LuTiB4 (Immm)

This crystal was built from LuB2 (P6/mmm) by replacing 50% of the Lu by Ti in an ordered pattern.

We optimised the atoms and lattice with plane-wave PBEsol in GPAW, keeping the symmetry. For comparison we relaxed it with the machine-learned potential MACE-MPA-0.

Computing times, on virtual CPUs of a shared server
Method | k-points | One run
PBEsol (GPAW) | 13×13×13 | 5.7 min on 8 CPUs
TPSS (VASP) | 13×13×13 | not given
MACE-MPA-0 | n/a | under 1 s on 1 CPU
One run is the wall time to compute the 6-atom cell from scratch, at fixed geometry with those k-points, plus any analysis of its bands, orbitals and charges, which differs between methods.

The plasma energy is the unscreened one, from the bands' slopes on the Fermi surface, which was sampled on a fine grid of its own, and not on the k-mesh. It is not the plasmon's energy, which is shifted by transitions between bands. Among metals that have been measured, Drude fits to optical data mostly come within 10% of such values for simple and noble metals. They are up to about 40% lower for transition metals and their compounds, and lower still for strongly correlated ones. The mean over directions is a root mean square. The product ρλ of resistivity and mean free path follows from the Fermi surface alone, which was sampled on a fine grid of its own, and not on the k-mesh. It assumes one mean free path λ for all electrons, and gives neither ρ nor λ by itself. The smaller it is, the less resistivity a thin film's or wire's surfaces add. As a guide to real films it is rough: among metals that have been measured, fits to resistivity against thickness match it for some, and are larger for most, at times tenfold. The mean over directions is a harmonic one.

data_LuTiB4
_symmetry_space_group_name_H-M 'Immm'
_symmetry_Int_Tables_number 71
_cell_length_a 3.112
_cell_length_b 5.394
_cell_length_c 6.87
_cell_angle_alpha 90
_cell_angle_beta 90
_cell_angle_gamma 90
loop_
_atom_site_label
_atom_site_fract_x
_atom_site_fract_y
_atom_site_fract_z
B1 0 0.3341 0.2525
Ti1 0 0 0
Lu1 0 0 0.5

Method | Formation energy (eV/atom) | Volume per atom (Å³) | Drude plasma energy (mean over directions), in eV | Resistivity times mean free path, ρλ (mean over directions), in 10⁻¹⁶ Ω m²
PBEsol | −0.870 | 9.61 | 5.13 | 12.2
MACE-MPA-0 | −0.802 | 9.89 | n/a | n/a

It has no band gap in PBEsol.

At 0 K, MACE-MPA-0 finds no imaginary vibration in a supercell of 48 atoms. Its PBEsol energy of mixing from LuB2 and TiB2 in the P6/mmm structure is +61 meV/atom.